Relaxed structures: Cd2TeSe

Biaxial strain was applied to Cd2TeSe in the (001) plane. Positive strain is tensile. The atoms and the rest of the lattice relaxed, so that the only stress is the imposed one.

Cd2TeSe (P-4m2), relaxed in PW91 (Quantum ESPRESSO):
{"group": "P-4m2", "cell": {"a": 4.537, "c": 6.394}, "sites": [["Cd", "2g", 0, 0.5, 0.2327], ["Se", "1b", 0.5, 0.5, 0], ["Te", "1d", 0, 0, 0.5]]}

Cd2TeSe (P-4m2), relaxed in PBEsol+D3(BJ) (SIESTA):
{"group": "P-4m2", "cell": {"a": 4.418, "c": 6.212}, "sites": [["Cd", "2g", 0, 0.5, 0.2322], ["Se", "1b", 0.5, 0.5, 0], ["Te", "1d", 0, 0, 0.5]]}

Cd2TeSe (P-4m2), -1.5% biaxial strain in the (001) plane, relaxed in PBE (GPAW):
{"group": "P-4m2", "cell": {"a": 4.456, "c": 6.504}, "sites": [["Cd", "2g", 0, 0.5, 0.2337], ["Se", "1b", 0.5, 0.5, 0], ["Te", "1d", 0, 0, 0.5]]}

Cd2TeSe (P-4m2), -1.5% biaxial strain in the (001) plane, relaxed in PW91 (Quantum ESPRESSO):
{"group": "P-4m2", "cell": {"a": 4.469, "c": 6.522}, "sites": [["Cd", "2g", 0, 0.5, 0.233], ["Se", "1b", 0.5, 0.5, 0], ["Te", "1d", 0, 0, 0.5]]}

Cd2TeSe (P-4m2), -1.5% biaxial strain in the (001) plane, relaxed in PBEsol+D3(BJ) (SIESTA):
{"group": "P-4m2", "cell": {"a": 4.351, "c": 6.352}, "sites": [["Cd", "2g", 0, 0.5, 0.2328], ["Se", "1b", 0.5, 0.5, 0], ["Te", "1d", 0, 0, 0.5]]}

Cd2TeSe (P-4m2), -3% biaxial strain in the (001) plane, relaxed in PBE (GPAW):
{"group": "P-4m2", "cell": {"a": 4.388, "c": 6.628}, "sites": [["Cd", "2g", 0, 0.5, 0.234], ["Se", "1b", 0.5, 0.5, 0], ["Te", "1d", 0, 0, 0.5]]}

Cd2TeSe (P-4m2), -3% biaxial strain in the (001) plane, relaxed in PW91 (Quantum ESPRESSO):
{"group": "P-4m2", "cell": {"a": 4.401, "c": 6.643}, "sites": [["Cd", "2g", 0, 0.5, 0.2333], ["Se", "1b", 0.5, 0.5, 0], ["Te", "1d", 0, 0, 0.5]]}

Cd2TeSe (P-4m2), -3% biaxial strain in the (001) plane, relaxed in PBEsol+D3(BJ) (SIESTA):
{"group": "P-4m2", "cell": {"a": 4.285, "c": 6.494}, "sites": [["Cd", "2g", 0, 0.5, 0.2333], ["Se", "1b", 0.5, 0.5, 0], ["Te", "1d", 0, 0, 0.5]]}

Cd2TeSe (P-4m2), -4.5% biaxial strain in the (001) plane, relaxed in PBE (GPAW):
{"group": "P-4m2", "cell": {"a": 4.32, "c": 6.75}, "sites": [["Cd", "2g", 0, 0.5, 0.2343], ["Se", "1b", 0.5, 0.5, 0], ["Te", "1d", 0, 0, 0.5]]}

Cd2TeSe (P-4m2), -4.5% biaxial strain in the (001) plane, relaxed in PW91 (Quantum ESPRESSO):
{"group": "P-4m2", "cell": {"a": 4.333, "c": 6.769}, "sites": [["Cd", "2g", 0, 0.5, 0.2336], ["Se", "1b", 0.5, 0.5, 0], ["Te", "1d", 0, 0, 0.5]]}

Cd2TeSe (P-4m2), -4.5% biaxial strain in the (001) plane, relaxed in PBEsol+D3(BJ) (SIESTA):
{"group": "P-4m2", "cell": {"a": 4.219, "c": 6.628}, "sites": [["Cd", "2g", 0, 0.5, 0.2336], ["Se", "1b", 0.5, 0.5, 0], ["Te", "1d", 0, 0, 0.5]]}

Cd2TeSe (P-4m2), -4.5% biaxial strain in the (001) plane, other dimensions held, relaxed in PBE (GPAW):
{"group": "P-4m2", "cell": {"a": 4.32, "c": 6.377}, "sites": [["Cd", "2g", 0, 0.5, 0.2332], ["Se", "1b", 0.5, 0.5, 0], ["Te", "1d", 0, 0, 0.5]]}

Cd2TeSe (P-4m2), -4.5% biaxial strain in the (001) plane, other dimensions held, relaxed in PW91 (Quantum ESPRESSO):
{"group": "P-4m2", "cell": {"a": 4.333, "c": 6.394}, "sites": [["Cd", "2g", 0, 0.5, 0.2323], ["Se", "1b", 0.5, 0.5, 0], ["Te", "1d", 0, 0, 0.5]]}

Cd2TeSe (P-4m2), -4.5% biaxial strain in the (001) plane, other dimensions held, relaxed in PBEsol+D3(BJ) (SIESTA):
{"group": "P-4m2", "cell": {"a": 4.219, "c": 6.213}, "sites": [["Cd", "2g", 0, 0.5, 0.2323], ["Se", "1b", 0.5, 0.5, 0], ["Te", "1d", 0, 0, 0.5]]}
